Relaxed structures: NaBiCl4

Biaxial strain was applied to a sheet of NaBiCl4 in its plane. Positive strain is tensile. Only the atoms relaxed in the strained cells.

A sheet of NaBiCl4, +1% biaxial strain in its plane, relaxed in PBEsol (VASP):
6
Lattice="0 4.0909 0 -7.2543 0 0 0 0 16.1433" pbc="T T F"
Cl -4.676 0 6.543
Cl -1.322 2.045 6.735
Na 0 0 8.072
Bi -3.627 2.045 8.072
Cl -5.932 2.045 9.408
Cl -2.579 0 9.601

A sheet of NaBiCl4, +2% biaxial strain in its plane, relaxed in PBEsol (VASP):
6
Lattice="0 4.1314 0 -7.3262 0 0 0 0 16.1433" pbc="T T F"
Cl -4.698 0 6.552
Cl -1.34 2.066 6.764
Na 0 0 8.072
Bi -3.663 2.066 8.072
Cl -5.986 2.066 9.379
Cl -2.628 0 9.591

A sheet of NaBiCl4, +4% biaxial strain in its plane, relaxed in PBEsol (VASP):
6
Lattice="0 4.2124 0 -7.4698 0 0 0 0 16.1433" pbc="T T F"
Cl -4.734 0 6.566
Cl -1.375 2.106 6.828
Na 0 0 8.072
Bi -3.735 2.106 8.072
Cl -6.095 2.106 9.315
Cl -2.736 0 9.577
